Relaxed structures: W2SSeTe2

One point defect at a time was put into W2SSeTe2: S vacancy; Se vacancy; W vacancy (next to 3 S and 3 Se). The perfect cell has 24 atoms. Its lattice was held, and the atoms relaxed.

A neutral S vacancy in W2SSeTe2 (P3m1), 24-atom cell, relaxed in r2SCAN+rVV10 (VASP):
{"group": "P3m1", "cell": {"a": 6.76, "c": 13.565}, "sites": [["S", "3d", 0.0022, 0.5011, 0.1341], ["Se", "1a", 0, 0, 0.361], ["Se", "3d", 0.5023, 0.0046, 0.3645], ["Te", "1b", "1/3", "2/3", 0.616], ["Te", "1b", "1/3", "2/3", 0.8911], ["Te", "3d", 0.3329, 0.1664, 0.8914], ["Te", "3d", 0.3333, 0.1667, 0.6157], ["W", "1a", 0, 0, 0.7533], ["W", "1b", "1/3", "2/3", 0.243], ["W", "3d", 0.3312, 0.1656, 0.2421], ["W", "3d", 0.5002, 0.0004, 0.7535]]}

A neutral S vacancy in W2SSeTe2 (P3m1), 24-atom cell, relaxed in rev-vdW-DF2 (VASP):
{"group": "P3m1", "cell": {"a": 6.754, "c": 13.449}, "sites": [["S", "3d", 0.0022, 0.5011, 0.1324], ["Se", "1a", 0, 0, 0.3644], ["Se", "3d", 0.5024, 0.0048, 0.3666], ["Te", "1b", "1/3", "2/3", 0.6131], ["Te", "1b", "1/3", "2/3", 0.8933], ["Te", "3d", 0.3328, 0.1664, 0.8937], ["Te", "3d", 0.3333, 0.1667, 0.6126], ["W", "1a", 0, 0, 0.7529], ["W", "1b", "1/3", "2/3", 0.2428], ["W", "3d", 0.3296, 0.1648, 0.2421], ["W", "3d", 0.5003, 0.0006, 0.7531]]}

A neutral Se vacancy in W2SSeTe2 (P3m1), 24-atom cell, relaxed in r2SCAN+rVV10 (VASP):
{"group": "P3m1", "cell": {"a": 6.76, "c": 13.565}, "sites": [["S", "1a", 0, 0, 0.1343], ["S", "3d", 0.5032, 0.0063, 0.1349], ["Se", "3d", 0.0024, 0.5012, 0.3653], ["Te", "1b", "1/3", "2/3", 0.6145], ["Te", "1b", "1/3", "2/3", 0.8894], ["Te", "3d", 0.3327, 0.1664, 0.614], ["Te", "3d", 0.3334, 0.1667, 0.8898], ["W", "1a", 0, 0, 0.752], ["W", "1b", "1/3", "2/3", 0.2432], ["W", "3d", 0.3248, 0.1624, 0.244], ["W", "3d", 0.5003, 0.0006, 0.7517]]}

A neutral Se vacancy in W2SSeTe2 (P3m1), 24-atom cell, relaxed in rev-vdW-DF2 (VASP):
{"group": "P3m1", "cell": {"a": 6.754, "c": 13.449}, "sites": [["S", "1b", "1/3", "2/3", 0.1312], ["S", "3d", 0.3268, 0.1634, 0.1331], ["Se", "3d", 0.3356, 0.1678, 0.3673], ["Te", "1c", "2/3", "1/3", 0.6124], ["Te", "1c", "2/3", "1/3", 0.8922], ["Te", "3d", 0.1666, 0.3333, 0.893], ["Te", "3d", 0.1671, 0.3341, 0.6114], ["W", "1b", "1/3", "2/3", 0.7524], ["W", "1c", "2/3", "1/3", 0.2428], ["W", "3d", 0.1716, 0.3431, 0.2436], ["W", "3d", 0.332, 0.166, 0.752]]}
